Relaxed structures: TiZn2

In TiZn2, every Zn atom was replaced by Li, Cr or Cd. Each began in the structure of TiZn2, and the atoms and the lattice relaxed within its symmetry.

TiCr2 (P63/mmc), relaxed in PBE (VASP):
{"group": "P6_3/mmc", "cell": {"a": 4.88, "c": 7.818}, "sites": [["Cr", "2a", 0, 0, 0], ["Cr", "6h", 0.17, 0.34, 0.75], ["Ti", "4f", "1/3", "2/3", 0.0605]]}

TiCd2 (P63/mmc), spin-polarized, unstable to distortion according to a learned potential, relaxed in PBE (VASP):
{"group": "P6_3/mmc", "cell": {"a": 5.648, "c": 8.929}, "sites": [["Cd", "2a", 0, 0, 0], ["Cd", "6h", 0.1728, 0.3457, 0.75], ["Ti", "4f", "1/3", "2/3", 0.0731]]}

TiCd2 (P63/mmc), held on the lattice of TiZn2, spin-polarized, relaxed in PBE (VASP):
{"group": "P6_3/mmc", "cell": {"a": 5.079, "c": 8.17}, "sites": [["Cd", "2a", 0, 0, 0], ["Cd", "6h", 0.1721, 0.3443, 0.75], ["Ti", "4f", "1/3", "2/3", 0.0662]]}
